Relaxed structures: PbSb2O6

One point defect at a time was put into PbSb2O6: Sb vacancy; Pb-on-Sb antisite; H interstitial. The perfect cell has 27 atoms. Its lattice was held, and the atoms relaxed.

A neutral Sb vacancy in PbSb2O6 (P-31m), 27-atom cell, spin-polarized, relaxed in PBE (VASP):
{"group": "R32", "cell": {"a": 9.322, "c": 16.412}, "sites": [["O", "18f", 0.0802, 0.8718, 0.3983], ["O", "18f", 0.0927, 0.8781, 0.7366], ["O", "18f", 0.1053, 0.8789, 0.0789], ["Pb", "9e", 0, 0.3102, 0.5], ["Sb", "6c", 0, 0, 0.3288], ["Sb", "9d", 0, 0.6895, 0]]}

A neutral Pb-on-Sb antisite in PbSb2O6 (P-31m), 27-atom cell, relaxed in PBE (VASP):
{"group": "R32", "cell": {"a": 9.322, "c": 16.412}, "sites": [["O", "18f", 0.0779, 0.8728, 0.7363], ["O", "18f", 0.0872, 0.8613, 0.072], ["O", "18f", 0.0908, 0.8825, 0.4], ["Pb", "3a", 0, 0, 0], ["Pb", "9e", 0, 0.3313, 0.5], ["Sb", "6c", 0, 0, 0.3321], ["Sb", "9d", 0, 0.6623, 0]]}

A neutral H interstitial in PbSb2O6 (P-31m), 27-atom cell, relaxed in PBE (VASP):
28
Lattice="-2.6912 -4.6612 5.4708 5.3823 0 5.4708 -2.6912 4.6612 5.4708" pbc="T T T"
O -1.675 -2.876 3.805
O -1.675 2.876 3.805
O 3.324 0 4.081
H 2.832 0 4.948
Pb -0.153 0 5.408
O 2.134 0 6.9
O -1.038 -1.732 7.022
O -3.353 0 7.029
O -1.038 1.732 7.022
O 1.705 -2.924 7.062
O 1.705 2.924 7.062
Sb 2.726 -1.544 8.104
Sb 2.726 1.544 8.104
Sb 0.004 -3.015 8.185
Sb -2.704 -1.545 8.163
Sb -2.704 1.545 8.163
Sb 0.004 3.015 8.185
O 3.382 0 9.224
O -1.675 -2.855 9.314
O 1.056 -1.658 9.252
O -2.085 0 9.309
O 1.056 1.658 9.252
O -1.675 2.855 9.314
Pb 0.015 0 10.899
Pb -5.103 0 10.966
O 1.717 -2.897 12.48
O 1.717 2.897 12.48
O -3.261 0 12.626
